Relaxed structures: AuCuPtSn

In AuCuPtSn, every Cu atom was replaced by Co, Pd or In. Each began in the structure of AuCuPtSn, and the atoms and the lattice relaxed within its symmetry.

AuPdPtSn (F-43m), held on the lattice of AuCuPtSn, relaxed in PBE (VASP):
{"group": "F-43m", "cell": {"a": 6.471}, "sites": [["Au", "4c", 0.25, 0.25, 0.25], ["Pd", "4a", 0, 0, 0], ["Pt", "4d", 0.25, 0.25, 0.75], ["Sn", "4b", 0, 0, 0.5]]}
